Relaxed structures: TaNbSi2C4

The Si and Ta atoms of TaNbSi2C4 were arranged in different patterns on the sites that they share. All patterns used one cell of 16 atoms with 6 of these sites, and the atoms and the lattice relaxed.

TaNbSi2C4 (P3m1), P3m1 order with 40% unlike pairs, relaxed in PBEsol (GPAW):
{"group": "P3m1", "cell": {"a": 3.204, "c": 10.964}, "sites": [["C", "1a", 0, 0, 0.013], ["C", "1a", 0, 0, 0.5133], ["C", "1b", "1/3", "2/3", 0.237], ["C", "1c", "2/3", "1/3", 0.7371], ["Nb", "1a", 0, 0, 0.3144], ["Si", "1b", "1/3", "2/3", 0.0593], ["Si", "1c", "2/3", "1/3", 0.5584], ["Ta", "1a", 0, 0, 0.8153]]}

TaNbSi2C4 (P3m1), P3m1 order with 30% unlike pairs, relaxed in PBEsol (GPAW):
{"group": "P3m1", "cell": {"a": 3.202, "c": 21.883}, "sites": [["C", "1a", 0, 0, 0.009], ["C", "1a", 0, 0, 0.2574], ["C", "1a", 0, 0, 0.4848], ["C", "1a", 0, 0, 0.7602], ["C", "1b", "1/3", "2/3", 0.1212], ["C", "1b", "1/3", "2/3", 0.6219], ["C", "1c", "2/3", "1/3", 0.3714], ["C", "1c", "2/3", "1/3", 0.8712], ["Nb", "1a", 0, 0, 0.1596], ["Nb", "1a", 0, 0, 0.6592], ["Si", "1a", 0, 0, 0.3978], ["Si", "1b", "1/3", "2/3", 0.0319], ["Si", "1c", "2/3", "1/3", 0.2832], ["Si", "1c", "2/3", "1/3", 0.7814], ["Ta", "1a", 0, 0, 0.9099], ["Ta", "1b", "1/3", "2/3", 0.5278]]}

TaNbSi2C4 (P3m1), P3m1 order with 20% unlike pairs, relaxed in PBEsol (GPAW):
{"group": "P3m1", "cell": {"a": 3.204, "c": 21.84}, "sites": [["C", "1a", 0, 0, 0.242], ["C", "1a", 0, 0, 0.4936], ["C", "1a", 0, 0, 0.7662], ["C", "1a", 0, 0, 0.9938], ["C", "1b", "1/3", "2/3", 0.1069], ["C", "1b", "1/3", "2/3", 0.6305], ["C", "1c", "2/3", "1/3", 0.3799], ["C", "1c", "2/3", "1/3", 0.8797], ["Nb", "1a", 0, 0, 0.148], ["Nb", "1a", 0, 0, 0.6673], ["Si", "1a", 0, 0, 0.4052], ["Si", "1a", 0, 0, 0.9058], ["Si", "1b", "1/3", "2/3", 0.0209], ["Si", "1c", "2/3", "1/3", 0.7913], ["Ta", "1b", "1/3", "2/3", 0.5357], ["Ta", "1c", "2/3", "1/3", 0.2813]]}

TaNbSi2C4 (P3m1), P3m1 order with 10% unlike pairs, relaxed in PBEsol (GPAW):
{"group": "P3m1", "cell": {"a": 3.208, "c": 21.77}, "sites": [["C", "1a", 0, 0, 0.2477], ["C", "1a", 0, 0, 0.4953], ["C", "1a", 0, 0, 0.7687], ["C", "1a", 0, 0, 0.9967], ["C", "1b", "1/3", "2/3", 0.11], ["C", "1b", "1/3", "2/3", 0.6329], ["C", "1c", "2/3", "1/3", 0.3607], ["C", "1c", "2/3", "1/3", 0.8824], ["Nb", "1a", 0, 0, 0.1488], ["Nb", "1a", 0, 0, 0.6688], ["Si", "1a", 0, 0, 0.9079], ["Si", "1b", "1/3", "2/3", 0.0231], ["Si", "1c", "2/3", "1/3", 0.2729], ["Si", "1c", "2/3", "1/3", 0.7931], ["Ta", "1a", 0, 0, 0.4017], ["Ta", "1b", "1/3", "2/3", 0.5374]]}
